Relaxed structures: MoCl3

In MoCl3, one Cl atom in 24 (site 1 of 2) was replaced by O, S or Se. All runs used one cell of 32 atoms, in which the atoms and the lattice relaxed.

MoCl3 (C2/m), spin-polarized, relaxed in rVV10:
{"group": "C2/m", "cell": {"a": 6.147, "b": 9.855, "c": 6.303, "beta": 107.78}, "sites": [["Cl", "4i", 0.2446, 0.5, 0.7233], ["Cl", "8j", 0.2396, 0.3306, 0.2277], ["Mo", "4g", 0, 0.1398, 0]]}

S substituting for Cl (site 1 of 2) in MoCl3 (C2/m), 1 in 24, spin-polarized, relaxed in rVV10:
32
Lattice="6.1408 -0.0012 0.0662 0.002 -9.8607 -0.003 0.8481 4.9256 -11.9745" pbc="T T T"
Mo 6.984 -3.562 -11.909
Mo 3.913 -1.382 -11.939
Mo 3.914 1.369 -11.938
Mo 6.983 3.548 -11.907
Cl 4.933 -3.27 -10.563
Cl 1.861 -1.678 -10.596
Cl 1.861 1.666 -10.597
Cl 4.934 3.252 -10.558
Cl 1.859 -4.936 -10.299
Cl 4.933 -0.008 -10.266
S 4.02 -4.934 -7.596
Cl 0.933 0.003 -7.639
Cl 0.954 -6.586 -7.302
Cl 0.95 -3.27 -7.308
Cl 3.992 -1.695 -7.335
Cl 3.993 1.688 -7.343
Mo 4.986 -6.226 -5.997
Mo 4.992 -3.642 -5.994
Mo 1.965 -1.359 -5.964
Mo 1.969 1.362 -5.963
Cl 3.037 -6.621 -4.58
Cl 3.033 -3.246 -4.587
Cl 6.064 -1.666 -4.588
Cl 6.062 1.655 -4.589
Cl 6.068 -4.935 -4.272
Cl 3.001 -0.002 -4.294
Cl 2.046 -4.93 -1.637
Cl 5.121 -0.001 -1.608
Cl 2.048 -8.189 -1.343
Cl 5.118 -6.605 -1.307
Cl 5.117 -3.26 -1.309
Cl 2.049 -1.672 -1.338

Se substituting for Cl (site 1 of 2) in MoCl3 (C2/m), 1 in 24, spin-polarized, relaxed in rVV10:
32
Lattice="6.1466 -0.0012 0.0906 0.0027 -9.8899 -0.0073 0.7894 4.9332 -12.0333" pbc="T T T"
Cl 1.767 -1.689 -10.664
Cl 1.768 1.667 -10.658
Cl 4.845 -3.28 -10.627
Cl 4.843 3.252 -10.623
Cl 1.756 -4.955 -10.381
Cl 4.84 -0.013 -10.322
Se 3.96 -4.954 -7.728
Cl 0.949 0 -7.649
Cl 0.965 -6.619 -7.314
Cl 0.96 -3.272 -7.324
Cl 4.017 -1.675 -7.31
Cl 4.017 1.659 -7.325
Mo 4.993 -6.257 -5.992
Mo 5.004 -3.65 -5.986
Mo 1.97 -1.365 -5.967
Mo 1.977 1.362 -5.966
Cl 3.037 -6.647 -4.584
Cl 3.033 -3.258 -4.594
Cl 6.074 -1.682 -4.569
Cl 6.07 1.658 -4.573
Cl 6.07 -4.959 -4.272
Cl 2.998 -0.006 -4.292
Cl 2.02 -4.945 -1.635
Cl 5.104 -0.001 -1.596
Cl 2.029 -8.21 -1.351
Cl 5.096 -6.62 -1.305
Cl 5.096 -3.272 -1.301
Cl 2.028 -1.679 -1.346
Mo 3.038 -6.326 0.034
Mo 3.037 -3.564 0.036
Mo 6.113 -8.501 0.067
Mo 6.113 -1.391 0.073
